Relaxed structures: Cd6HgSeTe6

One point defect at a time was put into Cd6HgSeTe6: Te vacancy (site 1 of 6); Te vacancy (site 4 of 6). The perfect cell has 42 atoms. Its lattice was held, and the atoms relaxed.

Cd6HgSeTe6 (R3m), relaxed in HSE06:
{"group": "R3m", "cell": {"a": 4.602, "c": 78.791}, "sites": [["Cd", "3a", 0, 0, 0.1452], ["Cd", "3a", 0, 0, 0.2849], ["Cd", "3a", 0, 0, 0.5699], ["Cd", "3a", 0, 0, 0.7151], ["Cd", "3a", 0, 0, 0.8548], ["Cd", "3a", 0, 0, 0], ["Hg", "3a", 0, 0, 0.43], ["Se", "3a", 0, 0, 0.821], ["Te", "3a", 0, 0, 0.1091], ["Te", "3a", 0, 0, 0.2489], ["Te", "3a", 0, 0, 0.3941], ["Te", "3a", 0, 0, 0.5339], ["Te", "3a", 0, 0, 0.6791], ["Te", "3a", 0, 0, 0.964]]}

Cd6HgSeTe6 (R3m), relaxed in PBEsol:
{"group": "R3m", "cell": {"a": 4.555, "c": 77.888}, "sites": [["Cd", "3a", 0, 0, 0.0001], ["Cd", "3a", 0, 0, 0.1452], ["Cd", "3a", 0, 0, 0.285], ["Cd", "3a", 0, 0, 0.4302], ["Cd", "3a", 0, 0, 0.7151], ["Cd", "3a", 0, 0, 0.8546], ["Hg", "3a", 0, 0, 0.5699], ["Se", "3a", 0, 0, 0.179], ["Te", "3a", 0, 0, 0.0361], ["Te", "3a", 0, 0, 0.321], ["Te", "3a", 0, 0, 0.4662], ["Te", "3a", 0, 0, 0.606], ["Te", "3a", 0, 0, 0.7511], ["Te", "3a", 0, 0, 0.8908]]}

Cd6HgSeTe6 (R3m), relaxed in r2SCAN+rVV10:
{"group": "R3m", "cell": {"a": 4.571, "c": 78.216}, "sites": [["Cd", "3a", 0, 0, 0.1452], ["Cd", "3a", 0, 0, 0.2848], ["Cd", "3a", 0, 0, 0.4302], ["Cd", "3a", 0, 0, 0.7151], ["Cd", "3a", 0, 0, 0.8545], ["Cd", "3a", 0, 0, 0], ["Hg", "3a", 0, 0, 0.5698], ["Se", "3a", 0, 0, 0.1791], ["Te", "3a", 0, 0, 0.036], ["Te", "3a", 0, 0, 0.3209], ["Te", "3a", 0, 0, 0.4662], ["Te", "3a", 0, 0, 0.6059], ["Te", "3a", 0, 0, 0.7511], ["Te", "3a", 0, 0, 0.8907]]}

A neutral Te vacancy (site 1 of 6) in Cd6HgSeTe6 (R3m), 42-atom cell, relaxed in HSE06:
41
Lattice="6.9028 -3.9853 0 -6.9028 -3.9853 0 2.3009 -1.3284 -26.2638" pbc="T T T"
Te 0.197 -7.719 -25.53
Te -1.98 -3.95 -25.529
Te 2.424 -3.92 -25.41
Cd 0.133 -7.831 -22.652
Cd -2.111 -3.948 -22.652
Cd 2.394 -3.938 -22.552
Te -2.187 -6.583 -21.588
Te 2.466 -6.607 -21.602
Te 0.118 -2.539 -21.606
Hg 0.058 -2.609 -18.751
Hg -2.222 -6.604 -18.729
Hg 2.378 -6.622 -18.744
Te -4.54 -5.29 -17.715
Te 0.074 -5.274 -17.726
Te 4.662 -5.282 -17.709
Cd -0.007 -5.319 -14.847
Cd 4.597 -5.328 -14.835
Cd 2.295 -1.338 -14.844
Se 2.295 -3.998 -14.061
Se 6.894 -3.991 -14.064
Se -2.32 -4.005 -14.048
Cd -2.395 -4.048 -11.356
Cd 2.26 -4.038 -11.378
Cd 6.844 -4.002 -11.379
Te -0.075 -2.706 -10.423
Te 2.224 -6.671 -10.306
Te 4.544 -2.72 -10.305
Cd -0.206 -2.782 -7.599
Cd 2.148 -6.622 -7.417
Cd 4.549 -2.81 -7.417
Te 2.162 -1.416 -6.68
Te 4.505 -5.473 -6.34
Te -0.181 -5.328 -6.342
Cd 1.721 -1.67 -3.957
Cd -0.492 -4.86 -3.403
Cd -2.148 -1.996 -3.401
Te 2.286 -4.177 -2.852
Te 6.734 -3.912 -2.852
Cd -1.994 -3.814 -0.713
Cd -6.699 -3.894 -0.03
Cd 2.486 -3.863 -0.03

A neutral Te vacancy (site 1 of 6) in Cd6HgSeTe6 (R3m), 42-atom cell, relaxed in PBEsol:
41
Lattice="6.832 -3.9445 0 -6.832 -3.9445 0 2.2773 -1.3148 -25.9628" pbc="T T T"
Te 0.204 -7.613 -25.269
Te -1.93 -3.916 -25.268
Te 2.39 -3.886 -25.146
Cd 0.13 -7.74 -22.423
Cd -2.083 -3.915 -22.421
Cd 2.36 -3.903 -22.318
Te -2.172 -6.52 -21.36
Te 2.447 -6.545 -21.376
Te 0.114 -2.505 -21.382
Hg 2.354 -6.554 -18.54
Hg -2.201 -6.537 -18.523
Hg 0.056 -2.58 -18.55
Te -4.494 -5.235 -17.506
Te 0.075 -5.218 -17.52
Te 4.614 -5.227 -17.497
Cd -0.006 -5.26 -14.666
Cd 2.273 -1.322 -14.66
Cd 4.553 -5.274 -14.648
Se -2.294 -3.962 -13.874
Se 2.275 -3.955 -13.894
Se 6.827 -3.946 -13.897
Cd -2.37 -4.006 -11.206
Cd 2.244 -3.992 -11.235
Cd 6.78 -3.955 -11.237
Te -0.07 -2.674 -10.294
Te 2.204 -6.596 -10.164
Te 4.504 -2.693 -10.163
Cd -0.206 -2.755 -7.498
Cd 2.127 -6.543 -7.307
Cd 4.512 -2.787 -7.306
Te 2.142 -1.4 -6.609
Te 4.463 -5.421 -6.228
Te -0.179 -5.269 -6.23
Cd 1.666 -1.675 -3.913
Cd -0.521 -4.789 -3.33
Cd -2.123 -2.017 -3.329
Te 2.257 -4.169 -2.827
Te 6.632 -3.861 -2.826
Cd -1.964 -3.77 -0.792
Cd -6.62 -3.85 -0.037
Cd 2.471 -3.819 -0.037

A neutral Te vacancy (site 1 of 6) in Cd6HgSeTe6 (R3m), 42-atom cell, relaxed in r2SCAN:
41
Lattice="6.8993 -3.9833 0 -6.8993 -3.9833 0 2.2998 -1.3278 -26.2374" pbc="T T T"
Te 0.202 -7.699 -25.523
Te -1.962 -3.952 -25.522
Te 2.415 -3.923 -25.397
Cd 0.134 -7.818 -22.648
Cd -2.103 -3.95 -22.647
Cd 2.391 -3.938 -22.539
Te -2.186 -6.579 -21.577
Te 2.471 -6.606 -21.593
Te 0.118 -2.531 -21.6
Hg -2.219 -6.6 -18.711
Hg 2.377 -6.622 -18.73
Hg 0.055 -2.605 -18.741
Te -4.539 -5.289 -17.685
Te 0.076 -5.269 -17.698
Te 4.658 -5.279 -17.677
Cd -0.007 -5.314 -14.82
Cd 4.596 -5.327 -14.804
Cd 2.293 -1.337 -14.816
Se -2.319 -4.003 -14.027
Se 2.296 -3.996 -14.042
Se 6.892 -3.987 -14.046
Cd 2.263 -4.034 -11.362
Cd 6.844 -3.996 -11.365
Cd -2.396 -4.047 -11.338
Te -0.074 -2.703 -10.413
Te 2.224 -6.664 -10.285
Te 4.545 -2.72 -10.285
Cd -0.211 -2.784 -7.59
Cd 2.145 -6.612 -7.398
Cd 4.552 -2.814 -7.397
Te 2.161 -1.415 -6.679
Te 4.504 -5.475 -6.316
Te -0.183 -5.323 -6.317
Cd 1.704 -1.679 -3.957
Cd -0.516 -4.839 -3.378
Cd -2.141 -2.025 -3.377
Te 2.281 -4.185 -2.853
Te 6.72 -3.909 -2.853
Cd -1.987 -3.809 -0.777
Cd -6.69 -3.891 -0.03
Cd 2.489 -3.858 -0.03

A neutral Te vacancy (site 1 of 6) in Cd6HgSeTe6 (R3m), 42-atom cell, relaxed in r2SCAN+rVV10:
41
Lattice="6.8565 -3.9586 0 -6.8565 -3.9586 0 2.2855 -1.3195 -26.0721" pbc="T T T"
Te 0.2 -7.64 -25.371
Te -1.94 -3.934 -25.37
Te 2.383 -3.909 -25.247
Cd 0.131 -7.763 -22.515
Cd -2.087 -3.931 -22.513
Cd 2.371 -3.917 -22.405
Te 2.46 -6.57 -21.461
Te 0.116 -2.51 -21.469
Te -2.178 -6.542 -21.44
Hg -2.207 -6.561 -18.593
Hg 2.361 -6.583 -18.618
Hg 0.051 -2.588 -18.631
Te -4.513 -5.257 -17.574
Te 0.077 -5.235 -17.589
Te 4.628 -5.248 -17.563
Cd -0.008 -5.279 -14.727
Cd 4.568 -5.296 -14.706
Cd 2.278 -1.329 -14.72
Se 2.283 -3.971 -13.958
Se 6.85 -3.96 -13.962
Se -2.304 -3.979 -13.937
Cd -2.381 -4.023 -11.261
Cd 2.254 -4.007 -11.291
Cd 6.806 -3.967 -11.295
Te -0.069 -2.683 -10.348
Te 2.213 -6.619 -10.211
Te 4.522 -2.703 -10.21
Cd -0.203 -2.763 -7.54
Cd 2.135 -6.562 -7.341
Cd 4.533 -2.799 -7.34
Te 2.158 -1.401 -6.633
Te 4.483 -5.44 -6.259
Te -0.177 -5.284 -6.26
Cd 1.714 -1.656 -3.917
Cd -0.535 -4.812 -3.348
Cd -2.142 -2.028 -3.346
Te 2.264 -4.172 -2.838
Te 6.667 -3.881 -2.839
Cd -1.987 -3.793 -0.811
Cd -6.648 -3.869 -0.028
Cd 2.473 -3.832 -0.028

A neutral Te vacancy (site 4 of 6) in Cd6HgSeTe6 (R3m), 42-atom cell, relaxed in HSE06:
41
Lattice="6.9028 -3.9853 0 -6.9028 -3.9853 0 2.3009 -1.3284 -26.2638" pbc="T T T"
Cd -0.006 -5.391 -26.237
Cd 4.624 -5.341 -26.236
Cd 2.266 -1.355 -26.238
Te -2.301 -4.03 -25.301
Te 2.289 -4.03 -25.301
Te 6.897 -4.041 -25.169
Cd -2.189 -3.995 -22.464
Cd 2.176 -3.994 -22.465
Cd 6.896 -4.281 -22.267
Te 2.307 -6.722 -21.552
Te 4.582 -2.737 -21.551
Te -0.006 -2.852 -21.145
Hg 2.978 -6.881 -18.855
Hg 3.908 -2.895 -18.855
Te 4.876 -5.248 -17.744
Te 2.01 -1.263 -17.744
Hg 0.003 -4.236 -17.602
Cd -4.54 -5.096 -14.964
Cd 4.527 -5.096 -14.964
Cd -0.006 -5.091 -14.744
Se -0.007 -7.737 -14.219
Se -2.298 -3.776 -14.141
Se 2.286 -3.775 -14.14
Cd -0.008 -7.796 -11.538
Cd -2.312 -3.824 -11.458
Cd 2.299 -3.823 -11.457
Te -2.298 -6.489 -10.497
Te 2.285 -6.489 -10.501
Te -0.007 -2.48 -10.516
Cd -0.008 -2.554 -7.659
Cd -2.303 -6.552 -7.64
Cd 2.291 -6.551 -7.646
Te -4.608 -5.226 -6.669
Te -0.005 -5.216 -6.672
Te 4.593 -5.228 -6.663
Cd -4.612 -5.288 -3.813
Cd -0.003 -5.285 -3.815
Cd 4.596 -5.294 -3.804
Te -0.01 -7.944 -2.832
Te -2.308 -3.975 -2.83
Te 2.298 -3.961 -2.83

A neutral Te vacancy (site 4 of 6) in Cd6HgSeTe6 (R3m), 42-atom cell, relaxed in PBEsol:
41
Lattice="6.832 -3.9445 0 -6.832 -3.9445 0 2.2773 -1.3148 -25.9628" pbc="T T T"
Cd -0.004 -5.341 -25.917
Cd 4.576 -5.283 -25.918
Cd 2.248 -1.337 -25.921
Te -2.27 -3.986 -24.98
Te 2.263 -3.985 -24.981
Te 6.828 -4.007 -24.844
Cd -2.151 -3.96 -22.169
Cd 2.144 -3.958 -22.171
Cd 6.828 -4.275 -21.977
Te 2.278 -6.669 -21.309
Te 4.546 -2.725 -21.305
Te -0.003 -2.849 -20.791
Hg 2.943 -6.831 -18.622
Hg 3.875 -2.886 -18.619
Te 4.881 -5.235 -17.546
Te 1.935 -1.29 -17.547
Hg -0.005 -4.028 -17.431
Cd -4.507 -5.042 -14.788
Cd 4.489 -5.043 -14.788
Cd -0.009 -5.014 -14.717
Se -0.009 -7.637 -14.098
Se -2.281 -3.736 -14.007
Se 2.263 -3.735 -14.007
Cd -0.01 -7.702 -11.441
Cd -2.281 -3.798 -11.351
Cd 2.264 -3.795 -11.351
Te -2.282 -6.431 -10.39
Te 2.264 -6.43 -10.395
Te -0.009 -2.446 -10.418
Cd -2.279 -6.488 -7.563
Cd 2.268 -6.484 -7.571
Cd -0.01 -2.524 -7.593
Te -4.562 -5.173 -6.593
Te -0.005 -5.159 -6.6
Te 4.546 -5.176 -6.582
Cd -4.565 -5.229 -3.769
Cd -0.002 -5.225 -3.775
Cd 4.55 -5.237 -3.753
Te -0.007 -7.855 -2.784
Te -2.283 -3.933 -2.78
Te 2.274 -3.915 -2.781

A neutral Te vacancy (site 4 of 6) in Cd6HgSeTe6 (R3m), 42-atom cell, relaxed in r2SCAN:
41
Lattice="6.8993 -3.9833 0 -6.8993 -3.9833 0 2.2998 -1.3278 -26.2374" pbc="T T T"
Cd -0.006 -5.397 -26.198
Cd 4.623 -5.341 -26.202
Cd 2.265 -1.356 -26.204
Te -2.299 -4.031 -25.262
Te 2.287 -4.03 -25.263
Te 6.894 -4.046 -25.122
Cd -2.184 -3.994 -22.424
Cd 2.173 -3.994 -22.425
Cd 6.894 -4.298 -22.218
Te 2.302 -6.723 -21.523
Te 4.586 -2.74 -21.522
Te -0.006 -2.867 -21.079
Hg 2.981 -6.856 -18.815
Hg 3.905 -2.872 -18.814
Te 4.903 -5.236 -17.723
Te 1.982 -1.253 -17.724
Hg -0.006 -4.306 -17.616
Cd -4.542 -5.082 -14.949
Cd 4.528 -5.082 -14.949
Cd -0.007 -5.079 -14.77
Se -0.007 -7.719 -14.219
Se -2.295 -3.766 -14.146
Se 2.28 -3.765 -14.146
Cd -0.008 -7.781 -11.541
Cd -2.306 -3.823 -11.465
Cd 2.292 -3.821 -11.465
Te -2.301 -6.484 -10.499
Te 2.287 -6.484 -10.504
Te -0.007 -2.472 -10.52
Cd -0.008 -2.552 -7.664
Cd -2.302 -6.55 -7.641
Cd 2.291 -6.547 -7.648
Te -4.606 -5.222 -6.666
Te -0.004 -5.212 -6.671
Te 4.592 -5.226 -6.658
Cd -4.61 -5.286 -3.81
Cd -0.003 -5.283 -3.814
Cd 4.594 -5.294 -3.798
Te -0.009 -7.94 -2.824
Te -2.306 -3.976 -2.819
Te 2.297 -3.959 -2.822

A neutral Te vacancy (site 4 of 6) in Cd6HgSeTe6 (R3m), 42-atom cell, relaxed in r2SCAN+rVV10:
41
Lattice="6.8565 -3.9586 0 -6.8565 -3.9586 0 2.2855 -1.3195 -26.0721" pbc="T T T"
Cd -0.004 -5.372 -26.012
Cd 4.598 -5.3 -26.022
Cd 2.248 -1.34 -26.024
Te -2.281 -4.001 -25.082
Te 2.272 -3.999 -25.082
Te 6.852 -4.025 -24.919
Cd -2.167 -3.968 -22.259
Cd 2.158 -3.967 -22.26
Cd 6.852 -4.288 -22.026
Te 2.284 -6.681 -21.368
Te 4.563 -2.723 -21.366
Te -0.005 -2.873 -20.873
Hg 2.951 -6.793 -18.662
Hg 3.893 -2.834 -18.66
Te 4.908 -5.201 -17.617
Hg -0.007 -4.32 -17.619
Te 1.935 -1.242 -17.618
Cd -4.522 -5.049 -14.856
Cd 4.506 -5.05 -14.855
Cd -0.008 -5.045 -14.784
Se -0.008 -7.663 -14.153
Se -2.276 -3.746 -14.089
Se 2.26 -3.745 -14.09
Cd -0.009 -7.723 -11.489
Cd -2.284 -3.808 -11.42
Cd 2.269 -3.804 -11.421
Te 2.279 -6.448 -10.452
Te -0.008 -2.451 -10.47
Te -2.295 -6.449 -10.445
Cd -2.29 -6.511 -7.602
Cd 2.279 -6.506 -7.612
Cd -0.009 -2.534 -7.63
Te -4.579 -5.189 -6.623
Te -0.004 -5.178 -6.633
Te 4.564 -5.194 -6.611
Cd 4.566 -5.261 -3.766
Cd -4.581 -5.249 -3.784
Cd -0.002 -5.245 -3.792
Te -0.009 -7.884 -2.793
Te -2.291 -3.951 -2.783
Te 2.283 -3.93 -2.79
